Relaxed structures from a DFT study of interstitial As in GeO2 (P3121)

They can include metastable forms and reference structures, such as a clean host or a free molecule. Learned potentials proposed many of the starting structures, and made any amorphous part.

A periodic cell (1 As, 24 Ge and 48 O atoms, charge -1), relaxed in HSE06:
73
Lattice="-4.9875 -8.6387 0 -9.9751 0 0 0 0 -11.3487" pbc="T T T"
Ge -1.143 -1.846 -11.313
Ge -8.595 -6.352 -11.248
O -4.138 -4.654 -10.988
O -6.846 -0.314 -10.942
O -9.262 -4.766 -10.79
O -1.603 -0.294 -10.738
O -9.115 -7.886 -10.546
O -11.338 -3 -10.021
O -6.021 -2.77 -10.015
O -13.684 -7.2 -9.937
O -7.568 -6.475 -9.551
Ge -5.103 -4.215 -9.594
Ge -12.681 -8.551 -9.478
Ge -7.753 -8.411 -9.483
Ge -10.282 -4.262 -9.489
O -11.238 -5.603 -8.933
O -8.725 -1.196 -8.926
O -3.699 -1.19 -8.948
As -6.921 -5.202 -8.502
O -4.088 -3.838 -8.205
O -11.639 -8.2 -8.12
O -9.409 -3.737 -8.07
O -6.72 -8.416 -7.979
Ge -11.047 -6.661 -7.574
Ge -8.644 -2.266 -7.561
Ge -3.548 -2.287 -7.639
Ge -6.058 -6.976 -7.255
O -9.389 -6.835 -7.065
O -7.004 -2.572 -7.05
O -1.961 -2.62 -7.011
O -4.382 -7.219 -6.826
O -4.463 -1.715 -6.251
O -11.893 -6.043 -6.183
O -9.445 -1.672 -6.141
O -6.894 -6.477 -5.76
Ge -11.092 -1.953 -5.659
Ge -6.083 -1.951 -5.703
Ge -8.609 -6.372 -5.564
Ge -13.499 -6.335 -5.595
O -4.26 -4.805 -5.223
O -6.727 -0.434 -5.151
O -9.119 -4.782 -5.09
O -1.715 -0.43 -5.106
O -8.953 -7.504 -4.287
O -11.192 -3.042 -4.31
O -6.194 -3.035 -4.343
O -13.557 -7.264 -4.132
Ge -10.163 -4.323 -3.765
Ge -5.182 -4.345 -3.812
Ge -2.764 -0.021 -3.78
Ge -7.619 -0.015 -3.712
O -3.703 -1.411 -3.36
O -11.237 -5.602 -3.298
O -6.217 -5.6 -3.241
O -8.714 -1.251 -3.192
O -4.136 -3.954 -2.472
O -11.534 -8.256 -2.403
O -6.781 -8.199 -2.416
O -9.2 -3.863 -2.4
Ge -11.001 -6.662 -1.923
Ge -6.142 -6.673 -1.872
Ge -3.563 -2.401 -1.942
Ge -8.598 -2.346 -1.836
O -9.346 -6.64 -1.506
O -6.94 -2.551 -1.372
O -1.93 -2.513 -1.379
O -4.503 -6.979 -1.347
O -4.436 -1.635 -0.665
O -11.928 -6.062 -0.576
O -6.991 -5.96 -0.565
O -9.448 -1.732 -0.453
Ge -13.565 -6.254 -0.057
Ge -6.052 -1.782 -0.076

A periodic cell (1 As, 24 Ge and 48 O atoms, charge +4, net moment 1 μB), relaxed in DD-RSH-CAM:
73
Lattice="-4.9875 -8.6387 0 -9.9751 0 0 0 0 -11.3487" pbc="T T T"
Ge -13.6 -6.558 -11.318
As -10.543 -7.055 -11.086
O -3.947 -5.005 -10.656
O -6.704 -0.588 -10.662
O -1.591 -0.52 -10.725
O -8.556 -4.508 -10.544
Ge -7.505 -5.831 -10.437
O -11.11 -3.217 -10.29
O -8.384 -7.277 -10.063
O -6.084 -3.24 -10.14
O -13.81 -7.624 -9.988
O -10.683 -5.937 -9.815
Ge -10.011 -4.318 -9.632
Ge -5.017 -4.393 -9.492
Ge -2.654 -0.125 -9.468
Ge -7.867 -0.278 -9.398
O -6.316 -5.652 -9.036
O -3.796 -1.301 -9.001
O -8.849 -1.587 -8.938
O -11.806 -8.436 -8.115
O -6.804 -8.235 -8.055
O -9.613 -4.011 -7.993
O -4.307 -3.887 -8.04
Ge -3.783 -2.303 -7.59
Ge -6.333 -6.71 -7.496
Ge -8.921 -2.515 -7.477
O -4.727 -6.702 -6.984
O -2.21 -2.413 -6.96
O -7.312 -2.772 -6.922
Ge -11.415 -7.66 -6.68
O -9.754 -7.28 -6.545
O -4.811 -1.623 -6.396
O -7.322 -6.029 -6.28
O -12.193 -6.23 -6.186
O -9.702 -1.622 -6.237
Ge -6.33 -2.033 -5.756
Ge -1.34 -1.738 -5.657
Ge -8.874 -6.168 -5.589
Ge -3.843 -6.122 -5.625
O -6.918 -0.308 -5.441
O -9.391 -4.601 -5.214
O -4.346 -4.58 -5.114
O -1.95 -0.198 -5.115
O -13.864 -7.254 -4.312
O -11.34 -2.779 -4.283
O -6.29 -2.834 -4.259
Ge -12.75 -8.458 -3.861
O -8.893 -7.078 -3.941
Ge -10.265 -4.018 -3.825
Ge -5.266 -4.121 -3.72
Ge -7.723 -8.49 -3.637
O -11.092 -5.438 -3.283
O -8.592 -1.166 -3.29
O -6.201 -5.471 -3.206
O -3.8 -1.069 -3.14
O -11.358 -8.142 -2.914
Ge -10.303 -6.824 -2.724
O -9.17 -3.703 -2.554
O -4.253 -3.707 -2.412
O -6.772 -7.992 -2.329
Ge -5.956 -6.55 -1.899
Ge -8.498 -2.252 -1.949
Ge -3.592 -2.227 -1.87
O -4.351 -6.954 -1.464
O -1.944 -2.422 -1.474
O -6.893 -2.499 -1.416
O -9.546 -6.787 -1.143
O -9.382 -1.655 -0.604
O -11.96 -6.645 -0.548
O -4.437 -1.646 -0.481
O -6.481 -5.866 -0.408
Ge -10.993 -1.957 -0.109
Ge -6.037 -2.037 -0.012

A periodic cell (1 As, 24 Ge and 48 O atoms, charge +3), relaxed in DD-RSH-CAM:
73
Lattice="-4.9875 -8.6387 0 -9.9751 0 0 0 0 -11.3487" pbc="T T T"
Ge -3.675 -6.324 -11.314
Ge -6.253 -1.927 -11.34
O -9.474 -4.832 -10.855
O -4.226 -4.756 -10.903
O -1.689 -0.086 -10.946
O -6.864 -0.415 -10.841
O -8.703 -7.248 -9.96
O -6.161 -2.967 -9.979
O -13.667 -7.272 -9.899
O -11.277 -3.27 -9.942
Ge -7.608 -8.486 -9.505
Ge -5.152 -4.27 -9.527
Ge -12.672 -8.58 -9.408
O -3.501 -1.237 -9.018
O -6.108 -5.553 -8.94
O -8.664 -1.228 -8.848
O -11.338 -5.475 -8.434
Ge -10.876 -3.857 -8.358
O -4.045 -3.818 -8.272
O -6.602 -8.132 -8.172
O -11.568 -8.207 -8.147
O -9.26 -3.725 -7.881
Ge -3.568 -2.296 -7.695
Ge -5.978 -6.631 -7.611
Ge -8.455 -2.249 -7.498
Ge -11.027 -6.799 -7.356
O -1.814 -2.71 -7.21
O -4.373 -6.884 -7.068
O -6.84 -2.543 -7.05
O -9.384 -7.01 -6.922
O -6.865 -6.034 -6.257
O -4.319 -1.776 -6.26
O -9.384 -1.619 -6.175
O -11.871 -6.313 -5.945
Ge -8.449 -6.284 -5.677
Ge -10.945 -2.026 -5.664
Ge -5.952 -1.971 -5.691
Ge -13.554 -6.385 -5.632
O -1.756 -0.601 -5.153
O -6.574 -0.469 -5.152
O -9.161 -4.825 -5.124
O -4.12 -4.838 -5.13
O -11.193 -3.191 -4.453
O -6.111 -3.073 -4.387
O -13.77 -7.504 -4.344
O -8.434 -7.25 -4.236
Ge -5.155 -4.386 -3.855
Ge -7.678 -0.09 -3.889
Ge -10.203 -4.461 -3.818
Ge -2.736 -0.088 -3.85
O -8.649 -1.444 -3.454
O -3.913 -1.204 -3.355
O -6.142 -5.701 -3.323
O -11.215 -5.701 -3.215
O -4.286 -3.872 -2.455
O -11.825 -8.304 -2.44
O -9.341 -3.906 -2.423
O -6.661 -8.319 -2.345
Ge -8.644 -2.381 -2.033
Ge -3.89 -2.281 -2
Ge -11.159 -6.828 -1.921
Ge -6.141 -6.597 -1.889
O -2.233 -2.227 -1.515
O -9.566 -7.036 -1.327
O -4.621 -7.026 -1.231
O -7.174 -2.667 -1.242
Ge -1.291 -0.905 -1.009
O -9.721 -1.622 -0.876
O -7.144 -5.971 -0.668
O -4.708 -1.633 -0.665
O -12.027 -6.11 -0.568
As -10.858 -4.039 -0.061
Ge -8.704 -6.307 -0.034

A periodic cell (1 As, 24 Ge and 48 O atoms, charge +2, net moment 1 μB), relaxed in DD-RSH-CAM:
73
Lattice="-4.9875 -8.6387 0 -9.9751 0 0 0 0 -11.3487" pbc="T T T"
Ge -6.049 -1.985 -11.343
O -4.208 -4.899 -10.8
O -6.569 -0.468 -10.766
O -1.785 -0.436 -10.77
O -9.245 -4.755 -10.739
O -11.461 -3.103 -10.199
O -13.661 -7.492 -9.978
O -8.786 -7.318 -10.022
O -6.078 -3.023 -9.866
Ge -10.449 -4.342 -9.607
Ge -7.768 -8.563 -9.462
Ge -12.496 -8.611 -9.431
Ge -4.991 -4.374 -9.4
O -11.313 -5.599 -8.877
O -8.299 -1.448 -8.823
O -3.739 -1.209 -8.848
O -6.16 -5.443 -8.746
Ge -7.611 -3.131 -8.505
O -9.604 -3.416 -8.3
O -11.58 -8.168 -8.072
O -6.783 -8.058 -8.135
O -3.984 -3.844 -8.135
As -10.134 -1.674 -8.106
Ge -11.077 -6.631 -7.506
Ge -6.126 -6.621 -7.471
Ge -3.605 -2.288 -7.526
O -4.513 -6.951 -6.999
O -9.436 -6.686 -7.044
O -6.809 -2.883 -7.024
O -1.946 -2.39 -6.992
O -9.662 -1.573 -6.45
O -11.988 -6.086 -6.172
O -4.486 -1.788 -6.157
O -6.987 -6.037 -6.117
Ge -6.109 -2.09 -5.659
Ge -13.596 -6.358 -5.638
Ge -8.613 -6.221 -5.601
Ge -1.135 -1.863 -5.5
O -6.822 -0.609 -5.19
O -4.262 -4.857 -5.126
O -9.209 -4.719 -5.045
O -1.78 -0.384 -4.989
O -13.678 -7.447 -4.319
O -8.817 -7.343 -4.322
O -6.221 -3.117 -4.297
O -11.171 -3.015 -4.27
Ge -5.224 -4.411 -3.776
Ge -7.684 -0.091 -3.793
Ge -7.832 -8.595 -3.697
Ge -10.197 -4.32 -3.7
O -6.22 -5.678 -3.201
O -11.247 -5.578 -3.206
O -8.695 -1.335 -3.171
O -3.852 -1.269 -3.246
O -11.655 -8.24 -2.493
O -4.23 -3.926 -2.458
O -6.906 -8.172 -2.316
O -9.263 -3.88 -2.329
Ge -3.653 -2.398 -1.972
Ge -11.122 -6.714 -1.926
Ge -6.178 -6.7 -1.828
Ge -8.644 -2.373 -1.804
O -2.004 -2.481 -1.514
O -9.506 -6.862 -1.37
O -4.579 -7.024 -1.291
O -7.051 -2.643 -1.199
O -12.003 -6.193 -0.532
O -7.026 -6.015 -0.49
O -4.442 -1.896 -0.515
O -9.544 -1.766 -0.456
Ge -1.244 -1.915 -0.099
Ge -13.61 -6.428 -0.003
Ge -8.653 -6.256 -0.02

A periodic cell (1 As, 24 Ge and 48 O atoms, charge +1), relaxed in DD-RSH-CAM:
73
Lattice="-4.9875 -8.6387 0 -9.9751 0 0 0 0 -11.3487" pbc="T T T"
Ge -8.547 -6.451 -11.316
Ge -3.651 -6.238 -11.335
Ge -10.986 -2.026 -11.33
O -9.011 -4.89 -10.776
O -6.751 -0.427 -10.755
O -4.296 -4.767 -10.705
O -1.56 -0.53 -10.718
O -6.566 -3.162 -10.346
O -8.632 -7.557 -9.989
O -13.774 -7.351 -10.037
O -10.981 -3.114 -9.973
Ge -5.555 -4.335 -9.628
Ge -12.768 -8.6 -9.452
Ge -9.92 -4.385 -9.444
Ge -2.539 -0.089 -9.393
O -10.935 -5.66 -8.904
O -6.412 -5.634 -8.94
O -8.751 -1.253 -8.877
O -3.361 -1.527 -8.814
O -4.869 -3.413 -8.295
Ge -2.624 -3.518 -8.194
As -5.063 -1.655 -8.195
O -11.876 -8.079 -8.069
O -9.087 -3.833 -8.056
O -6.636 -8.19 -8.041
Ge -11.093 -6.663 -7.519
Ge -6.163 -6.622 -7.541
Ge -8.651 -2.268 -7.493
O -4.517 -6.634 -7.079
O -9.542 -7.042 -6.905
O -1.861 -2.648 -6.918
O -7.041 -2.421 -6.931
O -4.674 -1.58 -6.497
O -12.011 -5.908 -6.274
O -7.056 -6.056 -6.198
O -9.475 -1.648 -6.127
Ge -3.631 -6.168 -5.68
Ge -8.643 -6.333 -5.614
Ge -11.08 -1.943 -5.575
Ge -6.128 -1.841 -5.574
O -9.304 -4.822 -5.148
O -4.196 -4.669 -5.079
O -1.791 -0.457 -5.088
O -6.683 -0.335 -5.004
O -13.728 -7.278 -4.384
O -6.147 -2.958 -4.293
O -8.691 -7.344 -4.229
O -11.155 -2.995 -4.215
Ge -10.185 -4.329 -3.759
Ge -12.75 -8.527 -3.739
Ge -5.178 -4.261 -3.73
Ge -2.708 -0.003 -3.717
O -8.808 -1.174 -3.293
O -6.2 -5.544 -3.22
O -11.179 -5.577 -3.148
O -3.705 -1.268 -3.127
O -9.113 -3.855 -2.501
O -6.664 -8.183 -2.425
O -4.241 -3.838 -2.356
O -11.849 -8.09 -2.346
Ge -8.601 -2.301 -2.017
Ge -6.073 -6.661 -1.92
Ge -11.133 -6.634 -1.798
Ge -3.622 -2.344 -1.789
O -6.941 -2.335 -1.6
O -4.454 -6.814 -1.387
O -9.54 -6.982 -1.257
O -2.021 -2.608 -1.233
O -9.405 -1.81 -0.578
O -6.951 -6.182 -0.521
O -11.999 -5.976 -0.459
O -4.531 -1.772 -0.433
Ge -6.22 -1.894 -0.121

A periodic cell (1 As, 24 Ge and 48 O atoms, net moment 1 μB), relaxed in DD-RSH-CAM:
73
Lattice="-4.9875 -8.6387 0 -9.9751 0 0 0 0 -11.3487" pbc="T T T"
Ge -3.701 -6.348 -11.314
O -9.139 -4.605 -10.961
O -4.421 -4.845 -10.863
O -1.796 -0.24 -10.945
O -6.565 -0.356 -10.699
O -6.34 -3.026 -10.098
O -10.956 -2.65 -10.058
O -13.703 -7.443 -9.98
O -8.661 -7.165 -10.022
Ge -10.103 -4.096 -9.617
Ge -7.7 -8.499 -9.538
Ge -5.336 -4.275 -9.521
Ge -12.552 -8.597 -9.345
As -12.059 -5.184 -8.988
O -8.616 -1.314 -9.041
O -3.729 -1.137 -8.998
O -11.388 -6.823 -8.856
O -6.279 -5.554 -8.896
O -6.714 -8.14 -8.174
O -9.118 -3.835 -8.225
O -4.401 -3.672 -8.209
Ge -3.712 -2.206 -7.652
O -6.829 -0.196 -7.717
Ge -6.144 -6.641 -7.58
Ge -8.582 -2.313 -7.647
Ge -11.107 -7.364 -7.196
O -2.131 -2.55 -7.081
O -4.52 -6.827 -7.047
O -7.111 -2.724 -6.856
O -9.457 -7.187 -6.845
O -9.58 -1.662 -6.395
O -4.589 -1.611 -6.308
O -7.026 -6.072 -6.221
O -11.975 -6.323 -6.14
Ge -1.173 -1.942 -5.785
Ge -3.656 -6.31 -5.657
Ge -6.153 -1.94 -5.682
Ge -8.6 -6.331 -5.609
O -9.303 -4.838 -5.167
O -1.803 -0.457 -5.19
O -4.144 -4.757 -5.136
O -6.644 -0.378 -5.117
O -11.185 -3.01 -4.433
O -13.779 -7.39 -4.333
O -6.101 -2.98 -4.311
O -8.631 -7.302 -4.2
Ge -12.677 -8.595 -3.807
Ge -10.22 -4.285 -3.82
Ge -5.131 -4.289 -3.798
Ge -2.685 -0.021 -3.782
O -8.614 -1.333 -3.416
O -6.115 -5.603 -3.299
O -11.254 -5.505 -3.195
O -3.709 -1.272 -3.226
O -6.641 -8.211 -2.487
O -9.214 -3.807 -2.506
O -11.762 -8.104 -2.444
O -4.175 -3.858 -2.44
Ge -6.087 -6.678 -1.956
Ge -8.6 -2.29 -1.992
Ge -11.165 -6.6 -1.87
Ge -3.619 -2.338 -1.879
O -7.01 -2.433 -1.383
O -4.515 -6.961 -1.343
O -9.556 -6.833 -1.337
O -2.003 -2.509 -1.338
O -9.5 -1.478 -0.783
O -7.009 -6.007 -0.676
O -12.069 -6.04 -0.516
O -4.511 -1.751 -0.538
Ge -8.6 -6.168 -0.074
Ge -1.081 -1.707 -0.122
Ge -6.139 -1.878 -0.011

A periodic cell (1 As, 24 Ge and 48 O atoms, charge -1), relaxed in DD-RSH-CAM:
73
Lattice="-4.9875 -8.6387 0 -9.9751 0 0 0 0 -11.3487" pbc="T T T"
Ge -8.556 -6.39 -11.268
Ge -3.682 -6.254 -11.344
Ge -1.127 -1.927 -11.329
O -4.216 -4.691 -10.88
O -6.838 -0.316 -10.928
O -1.592 -0.404 -10.748
O -9.177 -4.885 -10.633
O -9.046 -7.8 -10.347
O -11.261 -3.106 -10.092
O -5.918 -2.678 -9.993
O -13.68 -7.243 -9.929
O -7.104 -6.595 -9.906
Ge -12.672 -8.562 -9.487
Ge -7.644 -8.444 -9.496
Ge -5.114 -4.136 -9.511
Ge -10.249 -4.311 -9.437
O -3.534 -1.246 -8.968
O -11.234 -5.587 -8.855
O -8.656 -1.222 -8.924
As -6.978 -5.304 -8.737
O -4.095 -3.791 -8.162
O -11.651 -8.191 -8.148
O -6.771 -8.317 -7.957
O -9.453 -3.687 -8.044
Ge -11.067 -6.691 -7.559
Ge -8.653 -2.259 -7.558
Ge -3.527 -2.259 -7.62
Ge -6.125 -6.868 -7.272
O -9.435 -6.833 -7.036
O -7.058 -2.614 -7.01
O -2 -2.589 -6.914
O -4.473 -7.089 -6.834
O -4.529 -1.669 -6.335
O -11.925 -6.16 -6.173
O -9.475 -1.623 -6.193
O -6.963 -6.393 -5.817
Ge -6.093 -1.974 -5.729
Ge -8.651 -6.371 -5.567
Ge -13.523 -6.35 -5.594
Ge -11.068 -1.928 -5.631
O -9.194 -4.833 -5.052
O -4.126 -4.799 -5.15
O -6.734 -0.5 -5.129
O -1.701 -0.426 -5.086
O -6.112 -3.062 -4.398
O -8.911 -7.507 -4.306
O -11.095 -2.999 -4.29
O -13.589 -7.347 -4.202
Ge -5.111 -4.328 -3.821
Ge -2.748 -0.011 -3.791
Ge -10.165 -4.318 -3.726
Ge -7.631 -0.039 -3.737
O -3.642 -1.401 -3.361
O -6.068 -5.645 -3.333
O -11.236 -5.547 -3.203
O -8.648 -1.295 -3.178
O -11.611 -8.197 -2.439
O -6.801 -8.148 -2.448
O -9.166 -3.865 -2.41
O -4.188 -3.874 -2.444
Ge -11.099 -6.651 -1.875
Ge -6.173 -6.63 -1.936
Ge -3.577 -2.354 -1.94
Ge -8.568 -2.371 -1.834
O -9.503 -6.757 -1.362
O -1.981 -2.521 -1.356
O -6.949 -2.539 -1.302
O -4.629 -6.939 -1.249
O -7.201 -5.827 -0.871
O -4.472 -1.56 -0.722
O -12.066 -6.067 -0.582
O -9.469 -1.789 -0.5
Ge -6.035 -1.751 -0.068

A periodic cell (24 Ge and 48 O atoms), relaxed in DD-RSH-CAM:
72
Lattice="-4.9875 -8.6387 0 -9.9751 0 0 0 0 -11.3487" pbc="T T T"
Ge -13.586 -6.316 -11.333
Ge -8.595 -6.327 -11.332
Ge -11.097 -1.998 -11.331
Ge -6.106 -1.991 -11.331
O -9.193 -4.818 -10.782
O -4.2 -4.811 -10.763
O -6.707 -0.492 -10.764
O -1.729 -0.496 -10.774
O -13.702 -7.417 -10.018
O -8.697 -7.405 -9.998
O -11.178 -3.081 -9.998
O -6.199 -3.083 -10.009
Ge -10.177 -4.358 -9.452
Ge -5.199 -4.353 -9.443
Ge -7.706 -0.039 -9.442
Ge -2.71 -0.039 -9.438
O -11.171 -5.644 -8.905
O -6.199 -5.637 -8.906
O -8.704 -1.322 -8.895
O -3.7 -1.326 -8.894
O -11.749 -8.197 -8.091
O -6.739 -8.202 -8.094
O -9.221 -3.898 -8.094
O -4.253 -3.888 -8.086
Ge -6.135 -6.693 -7.552
Ge -11.123 -6.695 -7.549
Ge -8.623 -2.388 -7.548
Ge -3.637 -2.385 -7.542
O -9.532 -6.961 -6.969
O -4.535 -6.923 -6.986
O -7.017 -2.602 -6.994
O -2.034 -2.621 -6.982
O -12.016 -6.054 -6.233
O -7.035 -6.06 -6.232
O -9.511 -1.769 -6.216
O -4.525 -1.75 -6.215
Ge -8.631 -6.305 -5.66
Ge -3.637 -6.298 -5.661
Ge -11.115 -1.989 -5.658
Ge -6.129 -1.983 -5.661
O -9.257 -4.803 -5.122
O -4.247 -4.796 -5.107
O -6.735 -0.478 -5.104
O -1.75 -0.479 -5.123
O -13.686 -7.365 -4.316
O -8.68 -7.358 -4.302
O -11.192 -3.041 -4.299
O -6.212 -3.048 -4.317
Ge -10.195 -4.327 -3.762
Ge -5.211 -4.325 -3.765
Ge -7.698 -0.002 -3.764
Ge -2.698 -0.009 -3.769
O -11.194 -5.596 -3.192
O -6.216 -5.594 -3.203
O -8.699 -1.275 -3.206
O -3.701 -1.281 -3.209
O -11.702 -8.185 -2.431
O -6.691 -8.194 -2.443
O -9.192 -3.868 -2.442
O -4.231 -3.861 -2.431
Ge -11.093 -6.686 -1.869
Ge -6.101 -6.688 -1.882
Ge -8.601 -2.362 -1.879
Ge -3.615 -2.362 -1.877
O -9.481 -6.916 -1.333
O -4.485 -6.89 -1.349
O -6.993 -2.582 -1.332
O -2.009 -2.598 -1.327
O -11.97 -6.1 -0.512
O -6.985 -6.114 -0.521
O -9.489 -1.773 -0.53
O -4.499 -1.758 -0.533

A periodic cell (1 As, 24 Ge and 48 O atoms, charge +5), relaxed in HSE06:
73
Lattice="-4.9875 -8.6387 0 -9.9751 0 0 0 0 -11.3487" pbc="T T T"
As -10.806 -7.098 -11.099
O -4.129 -4.783 -10.727
O -8.64 -4.65 -10.682
O -1.535 -0.603 -10.707
O -6.414 -0.094 -10.668
Ge -7.57 -5.981 -10.492
O -11.201 -3.391 -10.323
O -13.884 -7.465 -10.027
O -8.432 -7.415 -10.039
O -6.187 -2.932 -10.038
O -10.683 -6.172 -9.685
Ge -10.04 -4.45 -9.658
Ge -5.186 -4.248 -9.466
Ge -2.621 -0.226 -9.438
Ge -7.933 -0.049 -9.326
O -6.406 -5.61 -9.068
O -8.715 -1.546 -9.072
O -3.797 -1.386 -8.962
O -11.795 -8.334 -8.089
O -6.699 -8.302 -8.05
O -9.542 -4.043 -8.048
O -4.427 -3.915 -7.969
Ge -8.834 -2.51 -7.578
Ge -6.28 -6.726 -7.524
Ge -3.785 -2.354 -7.502
O -4.62 -6.682 -7.096
O -7.229 -2.796 -6.975
O -2.182 -2.592 -6.929
Ge -11.373 -7.585 -6.614
O -9.679 -7.262 -6.586
O -9.65 -1.568 -6.369
O -4.768 -1.568 -6.302
O -7.203 -6.037 -6.233
O -12.124 -6.133 -6.074
Ge -3.848 -6.059 -5.654
Ge -6.329 -2.018 -5.727
Ge -1.264 -1.796 -5.695
Ge -8.79 -6.169 -5.574
O -6.945 -0.277 -5.429
O -9.299 -4.584 -5.197
O -1.934 -0.24 -5.188
O -4.376 -4.504 -5.133
O -13.988 -7.222 -4.343
O -11.215 -2.759 -4.239
O -6.382 -2.82 -4.204
Ge -12.865 -8.433 -3.869
O -8.901 -7.156 -3.916
Ge -10.142 -4.018 -3.757
Ge -7.731 -8.619 -3.688
Ge -5.341 -4.142 -3.712
O -6.327 -5.516 -3.275
O -8.736 -1.15 -3.297
O -11.031 -5.414 -3.168
O -3.836 -1.215 -3.213
O -11.486 -8.158 -2.848
Ge -10.329 -6.902 -2.725
O -8.989 -3.748 -2.489
O -6.79 -8.136 -2.331
O -4.348 -3.808 -2.323
Ge -6.009 -6.634 -1.992
Ge -3.542 -2.334 -1.897
Ge -8.463 -2.2 -1.922
O -4.351 -6.939 -1.561
O -1.864 -2.544 -1.543
O -6.796 -2.159 -1.42
O -9.677 -7.13 -1.035
O -12.063 -6.349 -0.56
O -9.336 -1.7 -0.514
O -6.468 -5.972 -0.432
O -4.245 -1.626 -0.437
Ge -10.982 -2.067 -0.106
Ge -3.789 -6.351 -0.036
Ge -5.886 -1.855 -0.009

A periodic cell (1 As, 24 Ge and 48 O atoms, charge +1), relaxed in HSE06:
73
Lattice="-4.9875 -8.6387 0 -9.9751 0 0 0 0 -11.3487" pbc="T T T"
Ge -8.532 -6.442 -11.324
Ge -3.635 -6.22 -11.343
Ge -10.981 -2.009 -11.334
O -9.018 -4.847 -10.829
O -1.551 -0.471 -10.762
O -6.746 -0.37 -10.773
O -4.288 -4.715 -10.746
O -6.606 -3.13 -10.305
O -8.668 -7.535 -9.96
O -13.811 -7.312 -10.001
O -11.017 -3.102 -9.95
Ge -5.568 -4.342 -9.632
Ge -9.933 -4.399 -9.455
Ge -12.792 -8.594 -9.446
Ge -2.537 -0.081 -9.398
O -10.965 -5.709 -8.955
O -6.448 -5.67 -8.971
O -8.796 -1.275 -8.908
O -3.353 -1.551 -8.846
O -4.867 -3.463 -8.252
Ge -2.625 -3.567 -8.196
As -5.066 -1.665 -8.198
O -6.617 -8.231 -8.009
O -11.885 -8.128 -8.023
O -9.09 -3.887 -8.029
Ge -11.078 -6.682 -7.513
Ge -6.144 -6.632 -7.537
Ge -8.668 -2.283 -7.49
O -4.464 -6.645 -7.116
O -7.024 -2.441 -6.953
O -9.486 -7.052 -6.937
O -1.818 -2.673 -6.923
O -4.644 -1.564 -6.473
O -7.001 -6.021 -6.16
O -11.964 -5.889 -6.237
O -9.443 -1.615 -6.096
Ge -3.619 -6.153 -5.672
Ge -8.625 -6.302 -5.611
Ge -11.078 -1.92 -5.566
Ge -6.129 -1.825 -5.566
O -9.304 -4.764 -5.179
O -4.201 -4.617 -5.115
O -1.807 -0.403 -5.124
O -6.691 -0.281 -5.032
O -13.778 -7.251 -4.343
O -6.206 -2.942 -4.259
O -8.73 -7.303 -4.194
O -11.202 -2.961 -4.175
Ge -10.214 -4.324 -3.761
Ge -7.722 -8.633 -3.716
Ge -12.771 -8.526 -3.733
Ge -5.201 -4.262 -3.735
O -6.242 -5.57 -3.252
O -8.844 -1.199 -3.31
O -11.23 -5.607 -3.192
O -3.756 -1.29 -3.169
O -9.128 -3.909 -2.462
O -6.666 -8.233 -2.394
O -11.846 -8.143 -2.311
O -4.247 -3.884 -2.329
Ge -8.591 -2.328 -2.012
Ge -6.058 -6.681 -1.923
Ge -11.12 -6.651 -1.805
Ge -3.621 -2.355 -1.794
O -6.904 -2.374 -1.619
O -4.406 -6.84 -1.423
O -9.491 -7.008 -1.306
O -1.986 -2.635 -1.27
O -6.901 -6.158 -0.491
O -9.362 -1.793 -0.542
O -11.95 -5.956 -0.433
O -4.501 -1.742 -0.408
Ge -6.216 -1.876 -0.116

A periodic cell (1 As, 24 Ge and 48 O atoms, charge -1), relaxed in HSE06:
73
Lattice="-4.9875 -8.6387 0 -9.9751 0 0 0 0 -11.3487" pbc="T T T"
Ge -8.554 -6.37 -11.269
Ge -1.128 -1.915 -11.329
O -6.853 -0.276 -10.957
O -4.211 -4.642 -10.917
O -1.612 -0.364 -10.789
O -9.176 -4.821 -10.666
O -9.111 -7.769 -10.31
O -11.314 -3.072 -10.045
O -5.971 -2.661 -9.961
O -13.718 -7.215 -9.9
O -7.103 -6.607 -9.92
Ge -12.697 -8.562 -9.484
Ge -7.674 -8.452 -9.486
Ge -5.123 -4.136 -9.511
Ge -10.273 -4.305 -9.434
O -3.574 -1.282 -8.997
O -11.277 -5.613 -8.89
O -8.71 -1.242 -8.949
As -7.008 -5.287 -8.72
O -11.656 -8.24 -8.117
O -4.093 -3.84 -8.126
O -9.463 -3.732 -7.998
O -6.759 -8.37 -7.934
Ge -11.054 -6.707 -7.565
Ge -8.649 -2.273 -7.551
Ge -3.513 -2.282 -7.612
Ge -6.096 -6.888 -7.281
O -9.383 -6.849 -7.085
O -7.019 -2.643 -7.042
O -4.414 -7.116 -6.866
O -1.952 -2.627 -6.939
O -4.483 -1.646 -6.293
O -11.868 -6.134 -6.14
O -9.432 -1.609 -6.149
O -6.921 -6.36 -5.806
Ge -6.084 -1.96 -5.727
Ge -8.633 -6.35 -5.577
Ge -13.503 -6.328 -5.595
Ge -11.061 -1.921 -5.622
O -4.125 -4.748 -5.188
O -6.741 -0.452 -5.165
O -9.188 -4.781 -5.092
O -1.705 -0.389 -5.11
O -6.161 -3.039 -4.362
O -8.942 -7.479 -4.288
O -11.148 -2.984 -4.251
O -13.625 -7.315 -4.17
Ge -5.13 -4.33 -3.825
Ge -2.767 -0.01 -3.785
Ge -10.181 -4.323 -3.729
Ge -7.654 -0.038 -3.738
O -6.102 -5.673 -3.372
O -3.684 -1.423 -3.386
O -11.266 -5.583 -3.242
O -8.697 -1.317 -3.21
O -11.615 -8.248 -2.407
O -6.797 -8.195 -2.412
O -9.175 -3.91 -2.377
O -4.191 -3.923 -2.415
Ge -11.084 -6.671 -1.876
Ge -6.16 -6.643 -1.933
Ge -3.573 -2.373 -1.936
Ge -8.565 -2.385 -1.834
O -9.453 -6.788 -1.41
O -1.943 -2.556 -1.387
O -4.574 -6.966 -1.285
O -6.911 -2.557 -1.34
O -7.167 -5.771 -0.866
O -4.429 -1.54 -0.684
O -12.009 -6.03 -0.548
O -9.435 -1.774 -0.464
Ge -6.032 -1.74 -0.067
Ge -3.662 -6.235 0
